Relaxed structures: Hg7Se3Te4

One point defect at a time was put into Hg7Se3Te4: Se vacancy (site 1 of 3); Hg vacancy (site 1 of 7); Hg vacancy (site 4 of 7). The perfect cell has 42 atoms. Its lattice was held, and the atoms relaxed.

Hg7Se3Te4 (Cm), relaxed in r2SCAN:
{"group": "Cm", "cell": {"a": 7.854, "b": 4.535, "c": 26.009, "beta": 95.78}, "sites": [["Hg", "2a", 0.0693, 0.5, 0.7076], ["Hg", "2a", 0.1468, 0, 0.4402], ["Hg", "2a", 0.2137, 0.5, 0.1412], ["Hg", "2a", 0.2856, 0, 0.8569], ["Hg", "2a", 0.3578, 0.5, 0.5732], ["Hg", "2a", 0.4304, 0, 0.2911], ["Hg", "2a", 0.4969, 0.5, 0.9906], ["Se", "2a", 0.181, 0, 0.5431], ["Se", "2a", 0.3201, 0, 0.9603], ["Se", "2a", 0.3923, 0.5, 0.6769], ["Te", "2a", 0.0336, 0, 0.1009], ["Te", "2a", 0.1057, 0.5, 0.8175], ["Te", "2a", 0.2501, 0.5, 0.2504], ["Te", "2a", 0.4667, 0, 0.4]]}

Hg7Se3Te4 (Cm), relaxed in PBEsol:
{"group": "Cm", "cell": {"a": 7.782, "b": 4.493, "c": 25.782, "beta": 95.77}, "sites": [["Hg", "2a", 0.0693, 0.5, 0.7077], ["Hg", "2a", 0.1467, 0, 0.44], ["Hg", "2a", 0.2137, 0.5, 0.1412], ["Hg", "2a", 0.2857, 0, 0.8571], ["Hg", "2a", 0.3578, 0.5, 0.5732], ["Hg", "2a", 0.4303, 0, 0.2909], ["Hg", "2a", 0.497, 0.5, 0.9908], ["Se", "2a", 0.181, 0, 0.543], ["Se", "2a", 0.3201, 0, 0.9605], ["Se", "2a", 0.3923, 0.5, 0.677], ["Te", "2a", 0.0336, 0, 0.101], ["Te", "2a", 0.1058, 0.5, 0.8175], ["Te", "2a", 0.2501, 0.5, 0.2503], ["Te", "2a", 0.4666, 0, 0.3997]]}

A neutral Se vacancy (site 1 of 3) in Hg7Se3Te4 (Cm), 42-atom cell, relaxed in r2SCAN:
41
Lattice="0 -7.8541 0 -6.8018 -3.927 0 2.2673 -1.309 -25.8769" pbc="T T T"
Hg -2.253 -9.171 -25.689
Hg -4.524 -5.233 -25.649
Hg 0.003 -5.246 -25.649
Se -4.522 -7.861 -24.824
Se 0.004 -7.862 -24.809
Se -2.258 -3.927 -24.809
Hg -4.511 -7.868 -22.191
Hg 0.009 -7.863 -22.164
Hg -2.255 -3.93 -22.164
Te -4.522 -10.475 -21.095
Te -2.259 -6.554 -21.095
Te 0.027 -2.634 -21.103
Hg -4.503 -10.592 -18.292
Hg -2.147 -6.512 -18.292
Hg -0.056 -2.586 -18.303
Se -2.282 -9.155 -17.427
Se -4.505 -5.307 -17.427
Se 0.076 -5.226 -17.427
Hg -1.594 -9.552 -14.931
Hg -0.541 -5.587 -14.906
Hg -4.501 -4.592 -14.906
Se 0.032 -7.872 -13.735
Se -2.236 -3.945 -13.735
Hg -4.788 -7.707 -13.503
Hg -0.02 -7.832 -10.56
Hg -2.296 -3.921 -10.56
Te -4.557 -10.146 -10.404
Te -2.561 -6.689 -10.404
Te 0.232 -2.752 -10.384
Hg -4.555 -10.394 -7.607
Hg -2.345 -6.566 -7.607
Hg 0.031 -2.636 -7.586
Te -2.249 -9.173 -6.487
Te -0.061 -5.252 -6.491
Te -4.551 -5.175 -6.491
Hg -2.266 -9.164 -3.684
Hg -4.541 -5.216 -3.689
Hg -0.021 -5.241 -3.689
Te -0.007 -7.851 -2.593
Te -4.544 -7.849 -2.632
Te -2.273 -3.923 -2.593

A neutral Se vacancy (site 1 of 3) in Hg7Se3Te4 (Cm), 42-atom cell, relaxed in PBEsol:
41
Lattice="0 -7.7823 0 -6.7397 -3.8912 0 2.2466 -1.2971 -25.6509" pbc="T T T"
Hg -2.23 -9.089 -25.444
Hg -4.481 -5.19 -25.4
Hg 0.008 -5.198 -25.4
Se -4.475 -7.793 -24.627
Se 0.008 -7.792 -24.614
Se -2.234 -3.894 -24.614
Hg -4.458 -7.802 -22
Hg 0.018 -7.793 -21.975
Hg -2.228 -3.901 -21.975
Te -4.471 -10.386 -20.905
Te -2.227 -6.499 -20.905
Te 0.037 -2.615 -20.924
Hg -4.438 -10.487 -18.107
Hg -2.123 -6.478 -18.107
Hg 0.003 -2.596 -18.134
Se -2.221 -9.094 -17.287
Se -4.438 -5.266 -17.268
Se 0.095 -5.197 -17.268
Hg -1.56 -9.476 -14.805
Hg -0.434 -5.491 -14.734
Hg -4.448 -4.661 -14.734
Se 0.044 -7.805 -13.586
Se -2.205 -3.918 -13.586
Hg -5.029 -7.473 -13.269
Hg -0.041 -7.746 -10.557
Hg -2.298 -3.873 -10.557
Te -4.534 -10.005 -10.338
Te -2.589 -6.635 -10.338
Te 0.237 -2.731 -10.301
Hg -4.519 -10.316 -7.561
Hg -2.312 -6.493 -7.561
Hg 0.014 -2.602 -7.513
Te -2.243 -9.081 -6.447
Te -0.059 -5.203 -6.447
Te -4.51 -5.129 -6.447
Hg -2.244 -9.081 -3.652
Hg -4.498 -5.167 -3.651
Hg -0.021 -5.195 -3.651
Te -4.501 -7.778 -2.616
Te -0.007 -7.781 -2.575
Te -2.251 -3.886 -2.575

A neutral Hg vacancy (site 1 of 7) in Hg7Se3Te4 (Cm), 42-atom cell, relaxed in r2SCAN:
41
Lattice="0 -7.8541 0 -6.8018 -3.927 0 2.2673 -1.309 -25.8769" pbc="T T T"
Hg -2.271 -9.157 -25.437
Hg -0.007 -5.236 -25.437
Se 0.024 -7.868 -24.99
Se -4.539 -7.825 -24.99
Se -2.295 -3.937 -24.99
Hg -4.533 -7.887 -22.393
Hg -0.025 -7.839 -22.393
Hg -2.238 -3.912 -22.393
Te -4.533 -10.492 -21.236
Te -2.283 -6.536 -21.238
Te 0.018 -2.609 -21.236
Hg -4.536 -10.471 -18.398
Hg -2.268 -6.545 -18.399
Hg -0.001 -2.617 -18.398
Se -2.267 -9.163 -17.55
Se -4.534 -5.236 -17.547
Se 0 -5.237 -17.55
Hg -2.264 -9.16 -14.866
Hg -4.539 -5.234 -14.866
Hg -0.001 -5.24 -14.866
Se -4.534 -7.855 -14.049
Se 0 -7.854 -14.036
Se -2.266 -3.927 -14.049
Hg -4.535 -7.854 -11.384
Hg 0 -7.854 -11.364
Hg -2.267 -3.927 -11.384
Te -4.53 -10.47 -10.304
Te -2.271 -6.543 -10.305
Te 0 -2.623 -10.304
Hg -4.527 -10.468 -7.463
Hg -2.275 -6.54 -7.464
Hg 0 -2.627 -7.463
Te -2.258 -9.158 -6.4
Te -4.543 -5.231 -6.401
Te 0 -5.247 -6.4
Hg -2.164 -9.104 -3.514
Hg 0.001 -5.355 -3.514
Hg -4.632 -5.18 -3.514
Te -4.533 -7.856 -2.606
Te -2.265 -3.927 -2.606
Te 0.003 -7.856 -2.306

A neutral Hg vacancy (site 1 of 7) in Hg7Se3Te4 (Cm), 42-atom cell, relaxed in PBEsol:
41
Lattice="0 -7.7823 0 -6.7397 -3.8912 0 2.2466 -1.2971 -25.6509" pbc="T T T"
Hg -2.249 -9.074 -25.255
Hg -0.006 -5.189 -25.255
Se 0.036 -7.803 -24.799
Se -4.497 -7.742 -24.798
Se -2.284 -3.908 -24.798
Hg -4.492 -7.817 -22.213
Hg -0.027 -7.767 -22.213
Hg -2.216 -3.875 -22.213
Te -4.491 -10.397 -21.071
Te -2.262 -6.476 -21.072
Te 0.019 -2.585 -21.071
Hg -4.495 -10.375 -18.252
Hg -2.247 -6.485 -18.253
Hg -0.002 -2.594 -18.252
Se -2.246 -9.079 -17.408
Se -4.493 -5.188 -17.407
Se 0 -5.189 -17.408
Hg -2.242 -9.077 -14.739
Hg -4.498 -5.186 -14.74
Hg 0 -5.193 -14.739
Se -4.492 -7.783 -13.922
Se 0.001 -7.783 -13.907
Se -2.245 -3.892 -13.922
Hg -4.493 -7.783 -11.276
Hg 0.001 -7.783 -11.251
Hg -2.246 -3.891 -11.276
Te -4.487 -10.374 -10.196
Te -2.251 -6.483 -10.196
Te 0.001 -2.601 -10.196
Hg -4.482 -10.37 -7.379
Hg -2.259 -6.478 -7.38
Hg 0 -2.607 -7.379
Te -2.234 -9.072 -6.319
Te -4.506 -5.181 -6.319
Te 0 -5.203 -6.319
Hg -2.132 -9.013 -3.467
Hg -0.001 -5.32 -3.467
Hg -4.605 -5.123 -3.466
Te -4.493 -7.783 -2.581
Te -2.246 -3.891 -2.581
Te 0.001 -7.783 -2.214

A neutral Hg vacancy (site 4 of 7) in Hg7Se3Te4 (Cm), 42-atom cell, relaxed in r2SCAN:
41
Lattice="0 -7.8541 0 -6.8018 -3.927 0 2.2673 -1.309 -25.8769" pbc="T T T"
Hg -2.27 -9.161 -25.697
Hg -4.536 -5.237 -25.672
Hg 0 -5.234 -25.672
Se -4.532 -7.855 -24.842
Se -0.003 -7.855 -24.847
Se -2.267 -3.924 -24.847
Hg -0.001 -7.856 -22.155
Hg -2.266 -3.925 -22.155
Hg -4.531 -7.856 -22.148
Te -4.534 -10.476 -21.1
Te -2.264 -6.544 -21.1
Te 0.002 -2.619 -21.1
Hg -4.531 -10.469 -18.181
Hg -2.268 -6.549 -18.181
Hg 0.008 -2.623 -18.182
Se -2.263 -9.165 -17.421
Se -4.531 -5.238 -17.42
Se 0.004 -5.238 -17.42
Hg -2.36 -9.11 -14.649
Hg -4.533 -5.35 -14.648
Hg 0.1 -5.18 -14.648
Se 0.003 -7.855 -13.997
Se -2.265 -3.929 -13.997
Se -4.53 -7.856 -13.757
Hg -0.005 -7.853 -11.232
Hg -2.271 -3.924 -11.232
Te -4.538 -10.2 -10.516
Te -2.505 -6.678 -10.516
Te 0.23 -2.751 -10.513
Hg -4.538 -10.543 -7.774
Hg -2.207 -6.507 -7.774
Hg -0.066 -2.58 -7.77
Te -2.293 -9.148 -6.587
Te -4.537 -5.26 -6.587
Te 0.019 -5.222 -6.587
Hg -2.258 -9.169 -3.776
Hg -4.536 -5.223 -3.775
Hg -0.012 -5.241 -3.775
Te -4.535 -7.854 -2.682
Te -0.001 -7.854 -2.661
Te -2.268 -3.926 -2.661

A neutral Hg vacancy (site 4 of 7) in Hg7Se3Te4 (Cm), 42-atom cell, relaxed in PBEsol:
41
Lattice="0 -7.7823 0 -6.7397 -3.8912 0 2.2466 -1.2971 -25.6509" pbc="T T T"
Hg -2.251 -9.077 -25.479
Hg -4.496 -5.189 -25.458
Hg -0.001 -5.186 -25.458
Se -4.492 -7.783 -24.629
Se -0.004 -7.783 -24.634
Se -2.248 -3.888 -24.634
Hg -4.491 -7.784 -21.956
Hg -0.003 -7.783 -21.965
Hg -2.247 -3.888 -21.965
Te -4.494 -10.38 -20.908
Te -2.244 -6.483 -20.908
Te 0 -2.594 -20.908
Hg -4.494 -10.374 -18.023
Hg -2.249 -6.486 -18.023
Hg 0.001 -2.594 -18.023
Se -2.249 -9.078 -17.248
Se -4.493 -5.191 -17.248
Se 0.003 -5.187 -17.248
Hg -2.342 -9.024 -14.505
Hg -4.493 -5.305 -14.506
Hg 0.101 -5.13 -14.506
Se 0.002 -7.782 -13.862
Se -2.245 -3.893 -13.862
Se -4.49 -7.784 -13.569
Hg -0.002 -7.783 -11.12
Hg -2.247 -3.889 -11.12
Te -4.494 -10.067 -10.443
Te -2.515 -6.639 -10.443
Te 0.266 -2.748 -10.44
Hg -4.492 -10.421 -7.713
Hg -2.208 -6.464 -7.713
Hg -0.036 -2.573 -7.709
Te -2.256 -9.074 -6.546
Te -4.492 -5.199 -6.545
Te 0.01 -5.184 -6.545
Hg -2.237 -9.085 -3.757
Hg -4.493 -5.177 -3.755
Hg -0.009 -5.194 -3.755
Te -4.493 -7.782 -2.671
Te 0 -7.783 -2.649
Te -2.246 -3.891 -2.649
